Relaxed structures: MgCdZn2Te4

In MgCdZn2Te4, a fraction x of the Cd atoms was replaced by Hg. Every composition used one cell of 16 atoms with 2 of these sites, and the atoms and the lattice relaxed.

MgCdZn2Te4 (Fmm2), relaxed in HSE06 (VASP):
{"group": "Fmm2", "cell": {"a": 8.909, "b": 8.912, "c": 12.762}, "sites": [["Cd", "4a", 0, 0, 0.5], ["Mg", "4a", 0, 0, 0], ["Te", "8c", 0, 0.2466, 0.8668], ["Te", "8d", 0.2467, 0, 0.1332], ["Zn", "8b", 0.25, 0.25, 0.25]]}

MgCdZn2Te4 (Fmm2), relaxed in PBEsol (GPAW):
{"group": "Fmm2", "cell": {"a": 8.796, "b": 8.802, "c": 12.642}, "sites": [["Cd", "4a", 0, 0, 0.5], ["Mg", "4a", 0, 0, 0.9999], ["Te", "8c", 0, 0.2485, 0.8658], ["Te", "8d", 0.2485, 0, 0.1342], ["Zn", "8b", 0.25, 0.25, 0.25]]}

MgCdZn2Te4 (Fmm2), relaxed in r2SCAN (VASP):
{"group": "Fmm2", "cell": {"a": 8.882, "b": 8.891, "c": 12.736}, "sites": [["Cd", "4a", 0, 0, 0.5], ["Mg", "4a", 0, 0, 0], ["Te", "8c", 0, 0.2466, 0.8662], ["Te", "8d", 0.2466, 0, 0.1339], ["Zn", "8b", 0.25, 0.25, 0.2499]]}

MgCdZn2Te4 (Fmm2), relaxed in SG4 (VASP):
{"group": "Fmm2", "cell": {"a": 8.807, "b": 8.811, "c": 12.66}, "sites": [["Cd", "4a", 0, 0, 0.5], ["Mg", "4a", 0, 0, 0.9999], ["Te", "8c", 0, 0.2477, 0.8657], ["Te", "8d", 0.2476, 0, 0.1343], ["Zn", "8b", 0.25, 0.25, 0.25]]}

Mg2CdHgZn4Te8 (Amm2), relaxed in PBEsol (GPAW):
{"group": "Amm2", "cell": {"a": 8.803, "b": 8.798, "c": 12.663}, "sites": [["Cd", "2b", 0.5, 0, 0.9998], ["Hg", "2a", 0, 0, 0.5004], ["Mg", "2a", 0, 0, 0.9992], ["Mg", "2b", 0.5, 0, 0.5005], ["Te", "4c", 0.2487, 0, 0.8656], ["Te", "4c", 0.2528, 0, 0.3653], ["Te", "4d", 0, 0.2468, 0.135], ["Te", "4e", 0.5, 0.2487, 0.6341], ["Zn", "8f", 0.2502, 0.25, 0.75]]}

Mg2CdHgZn4Te8 (Amm2), relaxed in r2SCAN (VASP):
{"group": "Amm2", "cell": {"a": 8.889, "b": 8.879, "c": 12.749}, "sites": [["Cd", "2b", 0.5, 0, 0.9998], ["Hg", "2a", 0, 0, 0.5002], ["Mg", "2a", 0, 0, 0.9993], ["Mg", "2b", 0.5, 0, 0.5006], ["Te", "4c", 0.2468, 0, 0.8661], ["Te", "4c", 0.2542, 0, 0.3659], ["Te", "4d", 0, 0.2455, 0.1343], ["Te", "4e", 0.5, 0.2469, 0.6339], ["Zn", "8f", 0.25, 0.2499, 0.7499]]}

Mg2CdHgZn4Te8 (Amm2), relaxed in SG4 (VASP):
{"group": "Amm2", "cell": {"a": 8.81, "b": 8.806, "c": 12.671}, "sites": [["Cd", "2b", 0.5, 0, 0.9998], ["Hg", "2a", 0, 0, 0.5004], ["Mg", "2a", 0, 0, 0.9992], ["Mg", "2b", 0.5, 0, 0.5005], ["Te", "4c", 0.2479, 0, 0.8655], ["Te", "4c", 0.2529, 0, 0.3655], ["Te", "4d", 0, 0.2467, 0.1347], ["Te", "4e", 0.5, 0.248, 0.6344], ["Zn", "8f", 0.25, 0.25, 0.25]]}

MgHgZn2Te4 (Fmm2), relaxed in HSE06 (VASP):
{"group": "Fmm2", "cell": {"a": 8.903, "b": 8.905, "c": 12.775}, "sites": [["Hg", "4a", 0, 0, 0.4999], ["Mg", "4a", 0, 0, 0], ["Te", "8c", 0, 0.2464, 0.8666], ["Te", "8d", 0.2465, 0, 0.1335], ["Zn", "8b", 0.25, 0.25, 0.25]]}

MgHgZn2Te4 (Fmm2), relaxed in PBEsol (GPAW):
{"group": "Fmm2", "cell": {"a": 8.799, "b": 8.805, "c": 12.684}, "sites": [["Hg", "4a", 0, 0, 0.5001], ["Mg", "4a", 0, 0, 0.9999], ["Te", "8c", 0, 0.2474, 0.8651], ["Te", "8d", 0.2471, 0, 0.1349], ["Zn", "8b", 0.25, 0.25, 0.25]]}

MgHgZn2Te4 (Fmm2), relaxed in r2SCAN (VASP):
{"group": "Fmm2", "cell": {"a": 8.877, "b": 8.887, "c": 12.762}, "sites": [["Hg", "4a", 0, 0, 0.5], ["Mg", "4a", 0, 0, 0], ["Te", "8c", 0, 0.246, 0.8657], ["Te", "8d", 0.2459, 0, 0.1344], ["Zn", "8b", 0.25, 0.25, 0.2499]]}

MgHgZn2Te4 (Fmm2), relaxed in SG4 (VASP):
{"group": "Fmm2", "cell": {"a": 8.805, "b": 8.809, "c": 12.682}, "sites": [["Hg", "4a", 0, 0, 0.5001], ["Mg", "4a", 0, 0, 0.9999], ["Te", "8c", 0, 0.2473, 0.8653], ["Te", "8d", 0.2471, 0, 0.1347], ["Zn", "8b", 0.25, 0.25, 0.25]]}
